Relaxed structures: TaNbP2

Biaxial strain was applied to TaNbP2 in the (001) plane. Positive strain is tensile. Indices refer to the conventional cell of the ordered crystal (Imm2). On the tetragonal axes of the simpler crystal in which Nb and Ta aren't told apart, (001) is of the type {001}. The atoms and the rest of the lattice relaxed, so that the only stress is the imposed one.

TaNbP2 (Imm2), -2% biaxial strain in the (001) plane, relaxed in PBE (VASP):
{"group": "Imm2", "cell": {"a": 3.265, "b": 3.28, "c": 11.664}, "sites": [["Nb", "2b", 0, 0.5, 0.7492], ["P", "2a", 0, 0, 0.0837], ["P", "2b", 0, 0.5, 0.3337], ["Ta", "2a", 0, 0, 0.4987]]}

TaNbP2 (Imm2), -1% biaxial strain in the (001) plane, relaxed in PBE (VASP):
{"group": "Imm2", "cell": {"a": 3.298, "b": 3.313, "c": 11.542}, "sites": [["Nb", "2b", 0, 0.5, 0.7496], ["P", "2a", 0, 0, 0.0832], ["P", "2b", 0, 0.5, 0.3333], ["Ta", "2a", 0, 0, 0.4992]]}

TaNbP2 (Imm2), +1% biaxial strain in the (001) plane, relaxed in PBE (VASP):
{"group": "Imm2", "cell": {"a": 3.365, "b": 3.38, "c": 11.329}, "sites": [["Nb", "2b", 0, 0.5, 0.7504], ["P", "2a", 0, 0, 0.0822], ["P", "2b", 0, 0.5, 0.3325], ["Ta", "2a", 0, 0, 0.5002]]}

TaNbP2 (Imm2), +2% biaxial strain in the (001) plane, relaxed in PBE (VASP):
{"group": "Imm2", "cell": {"a": 3.398, "b": 3.413, "c": 11.22}, "sites": [["Nb", "2b", 0, 0.5, 0.7507], ["P", "2a", 0, 0, 0.0818], ["P", "2b", 0, 0.5, 0.3322], ["Ta", "2a", 0, 0, 0.5006]]}

TaNbP2 (Imm2), +2% biaxial strain in the (001) plane, other dimensions held, relaxed in PBE (VASP):
{"group": "Imm2", "cell": {"a": 3.398, "b": 3.413, "c": 11.431}, "sites": [["Nb", "2b", 0, 0.5, 0.7504], ["P", "2a", 0, 0, 0.0822], ["P", "2b", 0, 0.5, 0.3326], ["Ta", "2a", 0, 0, 0.5001]]}
